Relaxed structures: Sn3GeO4

In Sn3GeO4, every Sn atom was replaced by Mg, Cu or Zn. Each began in the structure of Sn3GeO4, and the atoms and the lattice relaxed within its symmetry.

Cu3GeO4 (Cm), unstable to distortion according to a learned potential, relaxed in rev-vdW-DF2 (VASP):
{"group": "Cm", "cell": {"a": 5.37, "b": 3.916, "c": 8.892, "beta": 107.26}, "sites": [["Cu", "2a", 0.0921, 0.5, 0.7381], ["Cu", "2a", 0.3305, 0, 0.2786], ["Cu", "2a", 0.4069, 0.5, 0.5196], ["Ge", "2a", 0.1484, 0, 0.9976], ["O", "2a", 0.0863, 0, 0.7706], ["O", "2a", 0.2682, 0.5, 0.9639], ["O", "2a", 0.2744, 0.5, 0.2947], ["O", "2a", 0.3931, 0, 0.52]]}
